Relaxed structures: TaNbO4

In TaNbO4, every Nb atom was replaced by V or Mo. Each began in the structure of TaNbO4, and the atoms and the lattice relaxed within its symmetry.

TaVO4 (Cmmm), spin-polarized, relaxed in PBEsol (VASP):
{"group": "Cmmm", "cell": {"a": 6.556, "b": 6.659, "c": 2.996}, "sites": [["O", "4g", 0.1974, 0.5, 0], ["O", "4j", 0, 0.1988, 0.5], ["Ta", "2a", 0, 0, 0], ["V", "2c", 0, 0.5, 0.5]]}

TaVO4 (Cmmm), held on the lattice of TaNbO4, spin-polarized, relaxed in PBEsol (VASP):
{"group": "Cmmm", "cell": {"a": 6.972, "b": 6.979, "c": 2.88}, "sites": [["O", "4h", 0.1993, 0, 0.5], ["O", "4i", 0, 0.2995, 0], ["Ta", "2a", 0, 0, 0], ["V", "2c", 0, 0.5, 0.5]]}
